Tetragonal ScTaTi2P2 from first principles

ScTaTi2P2 was built from ScZrTi2P2 (I4mm) by replacing Zr by Ta.

Structure relaxed by r2SCAN in our DFT code. Relaxed separately: PBEsol (our DFT code).

Computing times, on virtual CPUs of a shared AMD EPYC server
Method | k-points | One run
r2SCAN (our DFT code) | 9×9×9 | 56 s on 1 CPU
PBEsol (our DFT code) | 9×9×9 | 28 s on 1 CPU
r2SCAN-L (VASP) | 9×9×9 | not given
r2SCAN+rVV10 (VASP) | 9×9×9 | not given
HSE06 (our DFT code) | 7×7×7 | 48 s on 4 CPUs
HSEsol (our DFT code) | 7×7×7 | 37 s on 4 CPUs
One run is the wall time to compute the 6-atom cell from scratch, at fixed geometry with those k-points, plus any analysis of its bands, orbitals and charges, which differs between methods.

The formation energy's elemental references include orthorhombic P. The plasma energy is the unscreened one, from the bands' slopes on the Fermi surface, which was sampled on a fine grid of its own, and not on the k-mesh. It is not the plasmon's energy, which is shifted by transitions between bands. Among metals that have been measured, Drude fits to optical data mostly come within 10% of such values for simple and noble metals. They are up to about 40% lower for transition metals and their compounds, and lower still for strongly correlated ones. The mean over directions is a root mean square, and can be far from the value in any one direction: here the values in the basal plane and along c differ by a factor of up to 3.2. Spin-orbit coupling can matter with Ta: in tests on metals with 5d elements, it lowered the plasma energy by 5% typically and 17% at most. The resistivity is only the part that phonons cause in a perfect, ordered crystal, by the Boltzmann equation with harmonic phonons and no thermal expansion. In tests, half of 74 compounds measured 1.1 to 2 times r2SCAN's value, or 1.2 to 2.1 times PBEsol's, in part from their defects. A quarter measured more, carbides often several times as much, and a few about a third less than was computed. Spin-orbit coupling is left out, and can matter with Ta: in tests with Ta, W, Re, Ir and Pt, leaving it out put the resistivity 4 to 36% low. The mean over directions is the inverse of the mean conductivity, and is near a polycrystal's value.

The crystal is tetragonal (I4mm). Its primitive cell in POSCAR format:
ScTaTi2P2
1.0
0 -3.639 0
-3.639 0 0
1.8195 -1.8195 -7.0366
P Sc Ti Ta
2 1 2 1
Direct
0.5468 0.4532 0.9063
0.811 0.189 0.3781
0.9983 0.0017 0.0035
0.6812 0.8188 0.6375
0.1812 0.3188 0.6375
0.3553 0.6447 0.2894

Property | Method and value
Formation energy (eV/atom) | r2SCAN gives −1.089, PBEsol gives −1.085
Volume per atom (Å³) | r2SCAN gives 15.53, PBEsol gives 15.13
Resistivity from phonons at 300 K (mean over directions), in μΩ cm | r2SCAN gives 27.9, PBEsol gives 30.7
Drude plasma energy (mean over directions), in eV | r2SCAN gives 3.08, PBEsol gives 3.12

It has no band gap in r2SCAN. It has none in HSE06 or HSEsol either.

At 0 K, r2SCAN finds no imaginary vibration in a supercell of 384 atoms.